Relaxed structures: MnPSe3

In a sheet of MnPSe3, a fraction x of the P atoms was replaced by Sb. Every composition used one cell of 10 atoms with 2 of these sites, and the atoms and the in-plane lattice relaxed.

A sheet of Mn2SbPSe6, spin-polarized, relaxed in PBE (VASP):
10
Lattice="6.5182 0 0 -3.2591 5.6449 0 0 0 16.5029" pbc="T T F"
Sb 0 3.763 6.369
Se 4.595 0.432 6.825
Se 1.336 1.45 6.825
Se 3.847 3.763 6.825
Mn 0 0 8.414
Mn 3.259 1.882 8.414
P 0 3.763 9.058
Se -1.044 1.955 9.928
Se 2.088 3.763 9.928
Se -1.044 5.571 9.928

A sheet of MnSbSe3, spin-polarized, not the ground state, unstable to distortion according to a learned potential, relaxed in PBE (VASP):
10
Lattice="6.7322 0 0 -3.3661 5.8302 0 0 0 16.639" pbc="T T F"
Se 4.756 0.464 6.839
Se 1.39 1.48 6.839
Se 3.953 3.887 6.839
Sb 0 3.887 6.853
Mn 0 0 8.32
Mn 3.366 1.943 8.32
Se 1.976 0.464 9.8
Se 5.342 1.48 9.8
Sb 0 3.887 9.786
Se 2.78 3.887 9.8
